Magnetic moments of NaFe2Ge3O9 (P-1)

The starting structure is that of NaCd2Ge3O9 (P-1), with Cd replaced by Fe.

VASP relaxed the atoms and the lattice in PBE+U, with PBE PAW potentials (O, Na_pv, Fe_pv, Ge_d), a 520 eV cutoff, Gaussian smearing of 0.05 eV, U = 5.3 eV on Fe d and 3×3×3 k-points along the computed cell's own vectors. r2SCAN was run once at that geometry, with no U, from the same starting spins. The spins are collinear and spin–orbit coupling is left out, so no moment has an orbital part. An atom's moment is the part within a sphere round it, so the atoms' moments needn't add up to the cell's. In a test, such moments on V to Ni lay typically 0.2 to 0.4 μB from measured ordered moments. In a test, a search of spin orders like the one below ended with antiparallel spins for three in four known antiferromagnets, and with parallel ones for seven in eight ferromagnets.

Computing times, on virtual CPUs of a shared Intel Xeon server
Method | k-points | Work | Runs | Total CPU time
PBE+U (VASP) | 3×3×3 | 1 cell of 30 atoms, relaxed | 7 | 18 h
r2SCAN (VASP) | 3×3×3 | 1 cell of 30 atoms, fixed geometry | 1 | 4.2 h
A total includes any relaxation, mostly from another method's geometry, and further runs for band edges, spin states, other properties or references, whose cells and meshes can differ.

The atoms moved far, or the cell changed much in shape, as it relaxed. So its bonds may not be those of the starting structure. The PBE+U formation energy is against the pure elements, each relaxed by the same method but with no U on Fe. It includes the fitted corrections of Wang et al. (2021) that the Materials Project uses: −0.687 eV for each O and −2.256 eV for each Fe. In a test on known compounds, such values lay typically 0.05 eV per atom from measured enthalpies, and over 0.18 in one case of ten. It doesn't show whether the crystal is stable against other compounds.

The crystal is triclinic (P-1). Its 30-atom cell in fractional coordinates:
a, b, c = 7.72, 6.968, 7.737 Å; α, β, γ = 87.01°, 110.46°, 93.19°
O 0.6798 0.8489 0.9428
O 0.3202 0.1511 0.0572
O 0.1045 0.8481 0.9526
O 0.8955 0.1519 0.0474
O 0.4432 0.6502 0.6425
O 0.5568 0.3498 0.3575
O 0.073 0.7411 0.5885
O 0.927 0.2589 0.4115
O 0.7866 0.1291 0.6783
O 0.2134 0.8709 0.3217
O 0.3748 0.0521 0.6772
O 0.6252 0.9479 0.3228
O 0.5671 0.3637 0.8772
O 0.4329 0.6363 0.1228
O 0.1542 0.4356 0.8826
O 0.8458 0.5644 0.1174
O 0.8034 0.6022 0.7225
O 0.1966 0.3978 0.2775
Na 0.2832 0.3594 0.6022
Na 0.7168 0.6406 0.3978
Fe 0.6306 0.113 0.8363
Fe 0.3694 0.887 0.1637
Fe 0.0538 0.1445 0.8639
Fe 0.9462 0.8555 0.1361
Ge 0.6491 0.6062 0.8559
Ge 0.3509 0.3938 0.1441
Ge 0.0439 0.6543 0.8005
Ge 0.9561 0.3457 0.1995
Ge 0.2882 0.8369 0.566
Ge 0.7118 0.1631 0.434

Spin moments in μB, in the same order of atoms:
PBE+U: 0.06 0.06 0.01 0.01 0.01 0.01 0.00 0.00 0.08 0.08 0.10 0.10 0.13 0.13 0.00 0.00 0.01 0.01 0.00 0.00 4.28 4.28 −3.72 −3.72 0.02 0.02 0.00 0.00 0.01 0.01
r2SCAN: 0.04 0.04 −0.03 −0.03 0.00 0.00 0.00 0.00 0.07 0.07 0.12 0.12 0.16 0.16 −0.02 −0.02 0.01 0.01 0.00 0.00 4.06 4.06 −3.67 −3.67 0.02 0.02 −0.01 −0.01 0.01 0.01

Property | Method and value
Net spin moment of the 30-atom cell | PBE+U gives 2.00 μB, r2SCAN gives 1.61 μB
Formation energy | PBE+U gives −1.956 eV/atom
Volume | PBE+U gives 12.97 Å³ per atom

In PBE+U the state given has antiparallel spins that don't cancel, and a gap at the computed k-points. Its spins started with sizes of 5 μB on Fe. The crystal was first relaxed from a start with parallel spins, and two other patterns of signs were then tried at that geometry. The lower lay 15 meV per atom of Fe below the first state, so it was relaxed in its turn and is the one given. The first had parallel spins, with a net moment of 18.00 μB for this cell. An order that wasn't tried may lie lower. The relaxation kept the symmetry of the atoms and their starting spins. Any distortions of under 0.02 Å were then averaged out.